Crystal record: Mg5SnSTeSe4 (Cm)

Mg5SnSTeSe4 was derived from Pb5SnSSe5 (Cm; itself made from PbSe by substitution) by replacing 20% of the Se by Te in an ordered pattern, then replacing Pb by Mg.

How was it computed?
We optimised the atoms and lattice with plane-wave PBEsol in GPAW, keeping the symmetry. We then ran the hybrid HSE06 (VASP) on the result. For comparison we relaxed it with the machine-learned potential MACE-MPA-0.

Computing times, on virtual CPUs of a shared Intel Xeon server
Method | k-points | One run
PBEsol (GPAW) | 9×5×9 | 7.2 min on 8 CPUs
r2SCAN (VASP) | 9×5×9 | not given
HSE06 (VASP) | 5×3×5 | not given
MACE-MPA-0 | n/a | under 1 s on 1 CPU
One run is the wall time to compute the 12-atom cell from scratch, at fixed geometry with those k-points, plus any analysis of its bands, orbitals and charges, which differs between methods.

Spin-orbit coupling is left out of the properties listed below, though the crystal holds Te. The formation energy's elemental references include the S8 molecule.

What does the calculation predict?
Property | PBEsol | HSE06 | MACE-MPA-0
Band gap (eV) | 0.85 | 1.40 | n/a
Formation energy (eV/atom) | −1.036 | n/a | −1.007
Volume per atom (Å³) | 21.86 | n/a | 22.90

In PBEsol the gap is indirect; the valence edge is mainly Se p and Sn s.

What is known of its stability?
At 0 K, MACE-MPA-0 finds it unstable, with imaginary vibration at the zone centre (down to 36i cm⁻¹).

Where are the atoms?
The crystal is monoclinic (Cm). Its primitive cell in extended XYZ format, in Å:
12
Lattice="0 3.9505 0 -1.8158 0 7.7283 8.593 -1.9752 -0.0076" pbc="T T T"
S 2.818 0 0.725
Te 3.969 1.975 7.058
Se 1.82 0 4.47
Se -1.319 1.975 5.641
Se -0.481 1.975 2.079
Se 4.967 1.975 3.216
Sn 0.102 0 0.054
Mg 4.487 0 5.007
Mg 1.233 1.975 6.429
Mg 2.282 1.975 2.527
Mg -0.836 0 3.872
Mg 5.342 0 1.397

Sn has 1 S at 2.80, 4 Se at 2.89 to 2.94 and 1 Te at 3.00 Å.